Computed properties of Rb2TaNbO6 (Pmm2)

This crystal was built from K2TaNbO6 (Pmm2; itself made from KNbO3 by substitution) by replacing K by Rb.

Method
We optimised the atoms and lattice with plane-wave PBEsol in VASP, keeping the symmetry. We then ran the hybrid PBE0@PBE (GPAW) on the result. For comparison we relaxed it with the machine-learned potential SevenNet-l3i5.

Computing times, on virtual CPUs of a shared server
Method | k-points | One run
PBEsol (VASP) | 6×3×6 | not given
PBE0@PBE (GPAW) | 3×2×3 | 98 s on 4 CPUs
SevenNet-l3i5 | n/a | under 1 s on 1 CPU
One run is the wall time to compute the 10-atom cell from scratch, at fixed geometry with those k-points, plus any analysis of its bands, orbitals and charges, which differs between methods.

The cell's proportions changed by 41% as it relaxed. The PBE0@PBE k-mesh misses a band edge, which was reached by a step of 0.27 eV along the PBEsol bands.

Structure
The crystal is orthorhombic (Pmm2). Its primitive cell in extended XYZ format, in Å:
10
Lattice="-3.8296 0 0.0004 0 7.6581 0 -0.0005 0 -5.4497" pbc="T T T"
O -1.915 0 -0.184
O -3.83 1.915 -0.182
O 0 0 -3.37
O -1.915 3.829 -0.178
O -3.83 5.743 -0.182
O -3.83 3.829 -3.347
Rb -1.915 1.915 -2.383
Rb -1.915 5.743 -2.383
Nb -0.001 0 -5.15
Ta -3.83 3.829 -5.148

Properties
Property | Method and value
Band gap (eV) | PBEsol gives 1.92, PBE0@PBE gives 4.60
Formation energy (eV/atom) | PBEsol gives −2.621, SevenNet-l3i5 gives −2.506
Volume per atom (Å³) | PBEsol gives 15.98, SevenNet-l3i5 gives 17.34
Bulk modulus (GPa) | SevenNet-l3i5 gives 63

In PBEsol the gap is indirect; the valence edge is mainly O p; the conduction edge is mainly Nb d and Ta d. mBJ in the program VASP has no result, as it failed a test of convergence.

Stability
At 0 K, SevenNet-l3i5 finds no imaginary vibration in a supercell of 40 atoms.